Relaxed structures: Al5P4As

Films of Al5P4As with (100) faces were cut to different thicknesses. Each has the bulk's composition, and bare surfaces. Indices refer to the conventional cell of the ordered crystal (I-4). On the cubic axes of the simpler crystal in which P and As aren't told apart, (100) is of the type {310}. The in-plane lattice was held at the bulk's, and all atoms relaxed.

The (100) surface of Al5P4As (I-4), 4.4 Å film, relaxed in PBEsol (VASP):
10
Lattice="5.5119 0 0 0 8.7139 0 0 0 16.5615" pbc="T T F"
P 5.48 7.805 6.724
P 2.487 1.835 7.08
Al 4.604 1.285 7.691
Al 1.26 5.995 7.714
Al 1.637 0 8.281
As 5.153 4.357 8.281
Al 1.26 2.719 8.848
Al 4.604 7.429 8.87
P 2.487 6.879 9.481
P 5.48 0.909 9.838

The (100) surface of Al5P4As (I-4), 8.7 Å film, relaxed in PBEsol (VASP):
20
Lattice="5.5119 0 0 0 8.7139 0 0 0 20.9186" pbc="T T F"
P 0.304 8.129 6.475
P 2.773 1.644 7.35
Al 0.343 1.756 7.338
Al 4.669 6.574 7.728
As 5.412 4.226 8.131
Al 1.77 8.459 8.272
Al 3.792 2.628 9.202
P 2.946 6.77 9.329
P 0.004 0.924 9.782
Al 1.412 5.021 9.972
Al 4.168 8.05 10.946
P 2.76 3.433 11.136
P 0.19 6.301 11.59
Al 1.036 1.729 11.717
Al 4.526 4.612 12.646
As 2.657 0.131 12.788
Al 1.913 6.497 13.191
Al 3.099 2.601 13.581
P 0.017 2.713 13.569
P 3.06 4.942 14.444

The (100) surface of Al5P4As (I-4), 13.1 Å film, relaxed in PBEsol (VASP):
30
Lattice="5.5119 0 0 0 8.7139 0 0 0 25.2758" pbc="T T F"
P 0.277 8.256 6.509
P 2.829 1.611 7.334
Al 0.482 1.911 7.313
Al 4.591 6.643 7.643
As 5.407 4.3 8.091
Al 1.683 8.553 8.366
Al 3.861 2.633 9.16
P 2.873 6.788 9.232
P 0.045 0.935 9.939
Al 1.368 5.08 9.966
Al 4.218 7.867 10.858
P 2.717 3.461 11.002
P 0.025 6.074 11.691
Al 1.298 1.774 11.786
As 2.76 0 12.638
Al 4.169 4.357 12.638
Al 1.298 6.94 13.49
P 0.025 2.64 13.585
P 2.717 5.252 14.274
Al 4.218 0.847 14.418
Al 1.368 3.634 15.31
P 0.045 7.779 15.336
P 2.873 1.926 16.044
Al 3.861 6.081 16.116
Al 1.683 0.161 16.91
As 5.407 4.414 17.185
Al 4.591 2.071 17.633
P 2.829 7.103 17.941
Al 0.482 6.802 17.963
P 0.277 0.458 18.766

The (100) surface of Al5P4As (I-4), 17.4 Å film, relaxed in PBEsol (VASP):
40
Lattice="5.5119 0 0 0 8.7139 0 0 0 29.6329" pbc="T T F"
P 0.292 8.21 6.504
Al 0.418 1.845 7.35
P 2.808 1.64 7.363
Al 4.61 6.607 7.655
As 5.407 4.272 8.102
Al 1.723 8.523 8.336
Al 3.837 2.65 9.193
P 2.89 6.765 9.245
P 0.044 0.928 9.899
Al 1.358 5.069 9.973
Al 4.236 7.87 10.855
P 2.699 3.472 11.046
P 0.046 6.084 11.709
Al 1.274 1.75 11.756
As 2.765 0 12.622
Al 4.147 4.412 12.668
P 5.486 2.643 13.517
Al 1.379 6.9 13.495
Al 4.166 0.9 14.42
P 2.778 5.233 14.422
Al 1.41 3.457 15.212
P 0.022 7.838 15.211
P 2.73 1.714 16.116
Al 4.135 6.171 16.138
As 0.009 4.357 17.011
Al 1.391 8.659 16.965
Al 4.03 2.607 17.877
P 2.802 6.987 17.924
P 5.455 0.885 18.587
Al 1.48 5.201 18.778
P 2.8 3.429 19.734
Al 4.114 8.002 19.66
Al 1.081 1.707 20.44
P 0.134 6.306 20.388
Al 4.479 4.548 21.297
As 2.651 0.085 21.531
Al 1.854 6.464 21.978
Al 3.174 2.511 22.283
P 0.052 2.717 22.27
P 3.048 4.861 23.129
